Relaxed structures: AuAgSn8

Biaxial strain was applied to AuAgSn8 in the (001) plane. Positive strain is tensile. Indices refer to the conventional cell of the ordered crystal (C222). The atoms and the rest of the lattice relaxed, so that the only stress is the imposed one.

AuAgSn8 (C222), -1.5% biaxial strain in the (001) plane, relaxed in PBEsol (VASP):
{"group": "C222", "cell": {"a": 6.408, "b": 11.511, "c": 6.667}, "sites": [["Ag", "2a", 0, 0, 0], ["Au", "2c", 0, 0.5, 0.5], ["Sn", "8l", 0.1574, 0.3698, 0.1687], ["Sn", "8l", 0.1583, 0.1303, 0.668]]}

AuAgSn8 (C222), -0.75% biaxial strain in the (001) plane, relaxed in PBEsol (VASP):
{"group": "C222", "cell": {"a": 6.457, "b": 11.598, "c": 6.612}, "sites": [["Ag", "2a", 0, 0, 0], ["Au", "2c", 0, 0.5, 0.5], ["Sn", "8l", 0.1593, 0.3698, 0.1684], ["Sn", "8l", 0.1602, 0.1304, 0.6676]]}

AuAgSn8 (C222), +0.75% biaxial strain in the (001) plane, relaxed in PBEsol (VASP):
{"group": "C222", "cell": {"a": 6.554, "b": 11.774, "c": 6.501}, "sites": [["Ag", "2a", 0, 0, 0], ["Au", "2c", 0, 0.5, 0.5], ["Sn", "8l", 0.163, 0.3695, 0.1676], ["Sn", "8l", 0.1644, 0.1306, 0.6669]]}

AuAgSn8 (C222), +1.5% biaxial strain in the (001) plane, relaxed in PBEsol (VASP):
{"group": "C222", "cell": {"a": 6.603, "b": 11.861, "c": 6.435}, "sites": [["Ag", "2a", 0, 0, 0], ["Au", "2c", 0, 0.5, 0.5], ["Sn", "8l", 0.1651, 0.3691, 0.1672], ["Sn", "8l", 0.1667, 0.1309, 0.6664]]}

AuAgSn8 (C222), +1.5% biaxial strain in the (001) plane, other dimensions held, relaxed in PBEsol (VASP):
{"group": "C222", "cell": {"a": 6.603, "b": 11.861, "c": 6.559}, "sites": [["Ag", "2a", 0, 0, 0], ["Au", "2c", 0, 0.5, 0.5], ["Sn", "8l", 0.1635, 0.3702, 0.1678], ["Sn", "8l", 0.1653, 0.1298, 0.6665]]}
